Relaxed structures: GeSi3

One point defect at a time was put into strained GeSi3: Si vacancy (next to 4 Si); Si interstitial; Ge interstitial. The perfect cell has 32 atoms. Its lattice was held, and the atoms relaxed.

GeSi3 (Amm2), under +0.75% of biaxial strain in the (11-20) plane, relaxed in PBEsol (GPAW):
{"group": "Amm2", "cell": {"a": 12.882, "b": 3.858, "c": 6.756}, "sites": [["Ge", "4c", 0.1576, 0, 0.9994], ["Si", "4c", 0.0921, 0, 0.6672], ["Si", "4c", 0.3464, 0, 0.9995], ["Si", "4c", 0.4073, 0, 0.6672]]}

A neutral Si vacancy (next to 4 Si) in GeSi3 (Amm2), under +0.75% of biaxial strain in the (11-20) plane, 32-atom cell, relaxed in PBEsol (GPAW):
31
Lattice="0 0 7.7159 0 -6.7557 -3.8579 12.8818 0 -3.8579" pbc="T T T"
Si 11.661 -5.613 -5.787
Ge 2.055 -6.75 -3.868
Si 4.514 -6.738 -3.92
Si 11.714 -2.23 -3.843
Si 1.175 -5.636 -1.929
Si 5.194 -5.643 -1.929
Si 7.564 -5.6 -1.929
Si 11.679 -5.634 -1.929
Ge 1.998 -3.383 -1.929
Si 4.432 -3.393 -1.929
Si 8.435 -3.389 -1.929
Ge 10.863 -3.383 -1.929
Ge 2.055 -6.75 0.01
Si 5.192 -2.263 0.01
Si 7.561 -2.26 -0.041
Si 1.214 -2.246 0.023
Si 11.714 -2.23 -0.015
Ge 10.794 -0.004 0.002
Si 4.514 -6.738 0.062
Si 8.362 -0.048 0.064
Si 5.576 -5.672 1.929
Si 1.173 -5.628 1.929
Si 4.543 -3.494 1.929
Ge 2.086 -3.413 1.929
Ge 10.846 -3.335 1.929
Si 8.433 -3.18 1.929
Si 5.192 -2.263 3.848
Si 1.214 -2.246 3.835
Si 8.362 -0.048 3.794
Si 7.561 -2.26 3.899
Ge 10.794 -0.004 3.856

A neutral Si interstitial in GeSi3 (Amm2), under +0.75% of biaxial strain in the (11-20) plane, 32-atom cell, relaxed in PBEsol (GPAW):
33
Lattice="0 0 7.7159 0 -6.7557 -3.8579 12.8818 0 -3.8579" pbc="T T T"
Ge 2.051 -6.718 -3.862
Si 4.464 -6.699 -3.858
Ge 10.721 -6.435 -3.905
Si 8.328 -6.685 -3.838
Si 11.654 -2.264 -3.844
Si 1.276 -5.627 -1.894
Si 5.193 -5.558 -1.908
Si 7.582 -5.554 -1.898
Si 11.67 -5.46 -1.929
Ge 1.981 -3.295 -1.883
Si 4.418 -3.309 -1.895
Si 8.373 -3.312 -1.905
Si 12.161 -0.257 -1.872
Ge 10.798 -3.206 -1.793
Si 4.433 -6.695 0.029
Si 5.207 -2.192 0.037
Si 7.588 -2.191 0.022
Ge 2.013 -6.719 0.112
Si 8.333 -6.673 0.053
Si 1.13 -2.176 0.052
Si 11.501 -1.976 0.206
Ge 12.206 -4.696 0.679
Si 5.188 -5.529 1.938
Si 1.144 -5.521 1.988
Si 7.558 -5.527 1.972
Ge 1.935 -3.266 2.014
Si 4.378 -3.289 1.975
Si 8.38 -3.306 1.957
Si 10.732 -3.322 1.999
Ge 10.748 -0.021 3.749
Si 1.013 -2.16 3.932
Si 5.211 -2.181 3.894
Si 7.593 -2.176 3.887

A neutral Ge interstitial in GeSi3 (Amm2), under +0.75% of biaxial strain in the (11-20) plane, 32-atom cell, relaxed in PBEsol (GPAW):
33
Lattice="0 0 7.7159 0 -6.7557 -3.8579 12.8818 0 -3.8579" pbc="T T T"
Si 11.675 -5.629 -5.79
Ge 2.083 -6.731 -3.858
Si 4.525 -6.746 -3.858
Si 11.876 -2.242 -3.858
Si 8.395 -3.336 -2.002
Ge 10.881 -3.335 -2.002
Si 1.174 -5.631 -1.935
Si 5.27 -5.623 -1.919
Si 7.654 -5.637 -1.94
Si 11.675 -5.629 -1.926
Ge 2.047 -3.4 -1.944
Si 4.473 -3.393 -1.923
Ge 2.014 -6.751 0
Si 4.451 -6.743 0
Ge 9.407 -4.525 0
Si 1.316 -2.24 0
Si 5.254 -2.25 0
Si 7.641 -2.227 0
Si 11.689 -2.24 0
Si 8.423 -0.008 0
Ge 10.841 -0.002 0
Si 1.174 -5.631 1.935
Si 5.27 -5.623 1.919
Si 7.654 -5.637 1.94
Ge 2.047 -3.4 1.944
Si 4.473 -3.393 1.923
Si 8.395 -3.336 2.002
Ge 10.881 -3.335 2.002
Si 7.49 -2.259 3.858
Si 1.188 -2.247 3.858
Si 5.148 -2.243 3.858
Si 8.39 -0.108 3.858
Ge 10.869 -0.093 3.858
